Relaxed structures: MgBiSbSe4

A uniaxial stress strained MgBiSbSe4 along [100]. Positive strain is tensile. Indices refer to the conventional cell of the ordered crystal (C2/m). The atoms and the rest of the lattice relaxed, so that the only stress is the imposed one.

MgBiSbSe4 (C2/m), -1% uniaxial strain along [100], relaxed in PBE (VASP):
{"group": "C2/m", "cell": {"a": 13.339, "b": 4.08, "c": 15.916, "beta": 114.65}, "sites": [["Bi", "4i", 0.1462, 0.5, 0.8734], ["Mg", "2a", 0, 0, 0], ["Mg", "2d", 0, 0.5, 0.5], ["Sb", "4i", 0.2271, 0.5, 0.3715], ["Se", "4i", 0.0142, 0, 0.1779], ["Se", "4i", 0.1168, 0, 0.4581], ["Se", "4i", 0.1546, 0.5, 0.05], ["Se", "4i", 0.1612, 0.5, 0.6705]]}

MgBiSbSe4 (C2/m), +1% uniaxial strain along [100], relaxed in PBE (VASP):
{"group": "C2/m", "cell": {"a": 13.608, "b": 4.062, "c": 15.895, "beta": 115.33}, "sites": [["Bi", "4i", 0.1455, 0.5, 0.8741], ["Mg", "2a", 0, 0, 0], ["Mg", "2d", 0, 0.5, 0.5], ["Sb", "4i", 0.2286, 0.5, 0.3719], ["Se", "4i", 0.0132, 0, 0.1778], ["Se", "4i", 0.116, 0, 0.4569], ["Se", "4i", 0.1552, 0.5, 0.0513], ["Se", "4i", 0.1627, 0.5, 0.6711]]}

MgBiSbSe4 (C2/m), +2% uniaxial strain along [100], relaxed in PBE (VASP):
{"group": "C2/m", "cell": {"a": 13.743, "b": 4.052, "c": 15.883, "beta": 115.59}, "sites": [["Bi", "4i", 0.2295, 0, 0.8745], ["Mg", "2a", 0, 0, 0], ["Mg", "2c", 0, 0, 0.5], ["Sb", "4i", 0.1427, 0.5, 0.3721], ["Se", "4i", 0.008, 0, 0.6713], ["Se", "4i", 0.1037, 0.5, 0.9481], ["Se", "4i", 0.1593, 0.5, 0.5437], ["Se", "4i", 0.1649, 0, 0.1777]]}

MgBiSbSe4 (C2/m), +2% uniaxial strain along [100], other dimensions held, relaxed in PBE (VASP):
{"group": "C2/m", "cell": {"a": 13.743, "b": 4.071, "c": 15.96, "beta": 115.43}, "sites": [["Bi", "4i", 0.1453, 0.5, 0.875], ["Mg", "2a", 0, 0, 0], ["Mg", "2d", 0, 0.5, 0.5], ["Sb", "4i", 0.2308, 0.5, 0.3731], ["Se", "4i", 0.0116, 0, 0.1767], ["Se", "4i", 0.1155, 0, 0.4564], ["Se", "4i", 0.1553, 0.5, 0.0512], ["Se", "4i", 0.1626, 0.5, 0.6704]]}
